Trigonal MgCd2Hg3Se6 from first principles

This crystal was modelled from MgCd2Hg3Te6 (P3m1; itself made from CdTe by substitution) by replacing Te by Se.

Method
We optimised the atoms and lattice with plane-wave r2SCAN in VASP, keeping the symmetry. We then ran PBE (GPAW) on the result. For comparison we relaxed it with PBEsol (VASP) and the machine-learned potential SevenNet-l3i5.

Computing times, on virtual CPUs of a shared server
Method | k-points | One run
r2SCAN (VASP) | 8×8×2 | not given
r2SCAN (GPAW) | 8×8×2 | 16 min on 8 CPUs
PBEsol (VASP) | 8×8×2 | not given
PBE (GPAW) | 8×8×2 | 4.9 min on 2 CPUs
SevenNet-l3i5 | n/a | under 1 s on 1 CPU
One run is the wall time to compute the 12-atom cell from scratch, at fixed geometry with those k-points, plus any analysis of its bands, orbitals and charges, which differs between methods.

Spin-orbit coupling is left out of the properties listed below, though the crystal holds Hg.

Structure
The crystal is trigonal (P3m1). Its primitive cell in fractional coordinates:
a, b, c = 4.343, 4.343, 21.178 Å; α, β, γ = 90°, 90°, 120°
Mg 0.3333 0.6667 0.6643
Cd 0.3333 0.6667 0.1671
Cd 0.6667 0.3333 0.3345
Se 0 0 0.1258
Se 0.3333 0.6667 0.2929
Se 0.6667 0.3333 0.4601
Se 0 0 0.631
Se 0.3333 0.6667 0.786
Se 0.6667 0.3333 0.9557
Hg 0 0 0.999
Hg 0 0 0.5042
Hg 0.6667 0.3333 0.8295

Mg has 4 Se at 2.58 to 2.60 Å; Cd has 4 Se at 2.66 Å; Hg has 4 Se at 2.67 to 2.68 Å.

Properties
Property | r2SCAN | PBEsol | SevenNet-l3i5 | PBE
Band gap (eV) | 0.15 | 0.00 | n/a | 0.00
Formation energy (eV/atom) | −0.609 | −0.483 | −0.513 | n/a
Volume per atom (Å³) | 28.82 | 28.27 | 29.95 | n/a
Bulk modulus (GPa) | n/a | n/a | 43 | n/a

The r2SCAN gap is so narrow that the bands may be crossed or inverted. In GPAW, r2SCAN gives a band gap of 0.23 eV.

Stability
At 0 K, SevenNet-l3i5 finds no imaginary vibration in a supercell of 48 atoms.